Relaxed structures: Zn3S2Se

Films of Zn3S2Se with (010) faces were cut to different thicknesses. Each has the bulk's composition, and bare surfaces. Indices refer to the conventional cell of the ordered crystal (Cc). On the cubic axes of the simpler crystal in which S and Se aren't told apart, (010) is of the type {110}. The in-plane lattice was held at the bulk's, and all atoms relaxed.

Zn3S2Se (Cc), relaxed in LDA (GPAW):
{"group": "Cc", "cell": {"a": 6.581, "b": 11.401, "c": 6.578, "beta": 109.45}, "sites": [["S", "4a", 0.2069, 0.083, 0.8745], ["S", "4a", 0.2079, 0.2474, 0.3742], ["Se", "4a", 0.2076, 0.4153, 0.8754], ["Zn", "4a", 0.0749, 0.4098, 0.4906], ["Zn", "4a", 0.0782, 0.2435, 0.0035], ["Zn", "4a", 0.0941, 0.0827, 0.5045]]}

The (010) surface of Zn3S2Se (Cc), 5.7 Å film, relaxed in LDA (GPAW):
12
Lattice="6.578 0 0 -2.191 6.2053 0 0 0 16.8298" pbc="T T F"
Se 1.091 3.883 6.287
S 5.442 0.804 6.462
Zn -0.959 2.968 6.93
Zn 1.27 6.121 6.93
Zn 6.438 0.099 8.413
S 2.051 0.876 8.415
Zn 2.054 3.201 8.416
S 4.245 3.979 8.415
Zn -0.923 3.019 9.9
Zn 1.234 6.07 9.9
S 1.057 3.907 10.368
Se 5.476 0.78 10.542

The (010) surface of Zn3S2Se (Cc), 11.4 Å film, relaxed in LDA (GPAW):
24
Lattice="6.578 0 0 -2.191 6.2053 0 0 0 22.5523" pbc="T T F"
Se 1.125 3.852 6.323
S 5.479 0.785 6.402
Zn -0.896 2.906 7.029
Zn 1.357 6.076 6.996
Zn 6.55 0.021 8.255
S 2.117 0.829 8.428
Zn 2.135 3.141 8.38
S 4.309 3.934 8.474
Zn 3.18 0.003 10.296
Se 5.434 0.817 10.27
S 1.037 3.916 10.287
Zn 5.417 3.222 10.378
Zn 2.128 3.222 12.174
Zn 6.469 0.003 12.256
Se 2.145 0.817 12.283
S 4.326 3.916 12.266
S 5.406 0.829 14.125
S 1.02 3.934 14.079
Zn 5.424 3.141 14.172
Zn 3.261 0.021 14.298
Zn 2.393 2.906 15.523
Zn -1.932 6.076 15.556
S 2.19 0.785 16.151
Se 4.414 3.852 16.229

The (010) surface of Zn3S2Se (Cc), 17.2 Å film, relaxed in LDA (GPAW):
36
Lattice="6.578 0 0 -2.191 6.2053 0 0 0 28.2748" pbc="T T F"
Se 1.15 3.836 6.328
S 5.502 0.767 6.417
Zn -0.873 2.893 7.024
Zn 1.375 6.062 7
Zn 6.565 0.01 8.279
S 2.136 0.816 8.432
Zn 2.154 3.128 8.39
S 4.329 3.92 8.465
Se 5.457 0.799 10.302
S 1.061 3.9 10.299
Zn 1.013 6.192 10.293
Zn 5.443 3.205 10.355
Zn 2.15 3.21 12.202
S 4.34 3.908 12.232
Se 2.15 0.811 12.269
Zn 4.294 6.194 12.312
Zn 5.476 3.105 14.056
S 1.052 3.911 14.096
Zn 3.283 0.002 14.219
S 5.437 0.808 14.178
S 2.146 0.805 16.043
Zn 2.101 3.091 15.963
Se 4.344 3.914 16.006
Zn 6.535 0.107 16.073
Zn 3.249 0.102 17.92
S 5.446 0.797 17.976
Zn 5.397 3.089 17.982
Se 1.072 3.902 17.973
S 2.135 0.817 19.81
S 4.33 3.918 19.843
Zn 6.538 0.025 19.885
Zn 2.181 3.113 19.996
Zn -0.819 2.959 21.275
Zn 1.32 5.996 21.251
Se 5.535 0.733 21.947
S 1.117 3.87 21.858
